Relaxed structures: ScRuP

In ScRuP, a fraction x of the Sc atoms was replaced by Zr. Every composition used one cell of 9 atoms with 3 of these sites, and the atoms and the lattice relaxed.

ZrRuP (P-62m), relaxed in PBE (VASP):
{"group": "P-62m", "cell": {"a": 6.469, "c": 3.815}, "sites": [["P", "1b", 0, 0, 0.5], ["P", "2c", "1/3", "2/3", 0], ["Ru", "3f", 0, 0.2445, 0], ["Zr", "3g", 0, 0.5845, 0.5]]}
